Relaxed structures: Ti5Sn3O

One point defect at a time was put into Ti5Sn3O: Sn-on-Ti antisite (8-fold site); O interstitial. The perfect cell has 36 atoms. Its lattice was held, and the atoms relaxed.

Ti5Sn3O (P63/mcm), relaxed in r2SCAN:
{"group": "P6_3/mcm", "cell": {"a": 8.005, "c": 5.395}, "sites": [["O", "2b", 0, 0, 0], ["Sn", "6g", 0, 0.4038, 0.75], ["Ti", "4d", "1/3", "2/3", 0], ["Ti", "6g", 0, 0.2203, 0.25]]}

Ti5Sn3O (P63/mcm), relaxed in PBEsol:
{"group": "P6_3/mcm", "cell": {"a": 7.944, "c": 5.353}, "sites": [["O", "2b", 0, 0, 0], ["Sn", "6g", 0, 0.4036, 0.75], ["Ti", "4d", "1/3", "2/3", 0], ["Ti", "6g", 0, 0.219, 0.25]]}

A neutral Sn-on-Ti antisite (8-fold site) in Ti5Sn3O (P63/mcm), 36-atom cell, relaxed in r2SCAN:
{"group": "P312", "cell": {"a": 8.005, "c": 10.791}, "sites": [["O", "1a", 0, 0, 0], ["O", "1b", 0, 0, 0.5], ["O", "2g", 0, 0, 0.2495], ["Sn", "1c", "1/3", "2/3", 0], ["Sn", "6l", 0.004, 0.4055, 0.3763], ["Sn", "6l", 0.406, 0.0125, 0.8693], ["Ti", "1d", "1/3", "2/3", 0.5], ["Ti", "1e", "2/3", "1/3", 0], ["Ti", "1f", "2/3", "1/3", 0.5], ["Ti", "2h", "1/3", "2/3", 0.2467], ["Ti", "2i", "2/3", "1/3", 0.2572], ["Ti", "6l", 0.0016, 0.2166, 0.1267], ["Ti", "6l", 0.2214, 0.0038, 0.6249]]}

A neutral Sn-on-Ti antisite (8-fold site) in Ti5Sn3O (P63/mcm), 36-atom cell, relaxed in PBEsol:
{"group": "P312", "cell": {"a": 7.944, "c": 10.706}, "sites": [["O", "1a", 0, 0, 0], ["O", "1b", 0, 0, 0.5], ["O", "2g", 0, 0, 0.2499], ["Sn", "1c", "1/3", "2/3", 0], ["Sn", "6l", 0.0037, 0.4051, 0.3764], ["Sn", "6l", 0.406, 0.0124, 0.8691], ["Ti", "1d", "1/3", "2/3", 0.5], ["Ti", "1e", "2/3", "1/3", 0], ["Ti", "1f", "2/3", "1/3", 0.5], ["Ti", "2h", "1/3", "2/3", 0.2473], ["Ti", "2i", "2/3", "1/3", 0.2574], ["Ti", "6l", 0.0014, 0.2156, 0.1264], ["Ti", "6l", 0.2201, 0.0032, 0.6249]]}

A neutral O interstitial in Ti5Sn3O (P63/mcm), 36-atom cell, relaxed in r2SCAN:
{"group": "C2/m", "cell": {"a": 8.005, "b": 13.866, "c": 10.791, "beta": 90.0}, "sites": [["O", "2a", 0, 0, 0], ["O", "4i", 0.0039, 0, 0.7591], ["O", "4i", 0.133, 0, 0.5458], ["Sn", "4i", 0.0678, 0.5, 0.3675], ["Sn", "4i", 0.0995, 0.5, 0.8768], ["Sn", "8j", 0.1935, 0.1972, 0.3758], ["Sn", "8j", 0.2047, 0.2028, 0.8776], ["Ti", "4g", 0, 0.3334, 0], ["Ti", "4h", 0, 0.3327, 0.5], ["Ti", "4i", 0.1999, 0, 0.3709], ["Ti", "4i", 0.2235, 0, 0.876], ["Ti", "8j", 0.0014, 0.3318, 0.7506], ["Ti", "8j", 0.1071, 0.1108, 0.1215], ["Ti", "8j", 0.1332, 0.1188, 0.6356]]}

A neutral O interstitial in Ti5Sn3O (P63/mcm), 36-atom cell, relaxed in PBEsol:
{"group": "C2/m", "cell": {"a": 7.944, "b": 13.759, "c": 10.706, "beta": 90.0}, "sites": [["O", "2c", 0, 0, 0.5], ["O", "4i", 0.0034, 0, 0.7425], ["O", "4i", 0.134, 0, 0.956], ["Sn", "4i", 0.0704, 0.5, 0.1325], ["Sn", "4i", 0.0992, 0.5, 0.6228], ["Sn", "8j", 0.1941, 0.1976, 0.1242], ["Sn", "8j", 0.2044, 0.2027, 0.6224], ["Ti", "4g", 0, 0.3328, 0], ["Ti", "4h", 0, 0.3332, 0.5], ["Ti", "4i", 0.2035, 0, 0.1305], ["Ti", "4i", 0.2218, 0, 0.6238], ["Ti", "8j", 0.0012, 0.332, 0.7493], ["Ti", "8j", 0.1072, 0.1104, 0.378], ["Ti", "8j", 0.1314, 0.1183, 0.8641]]}
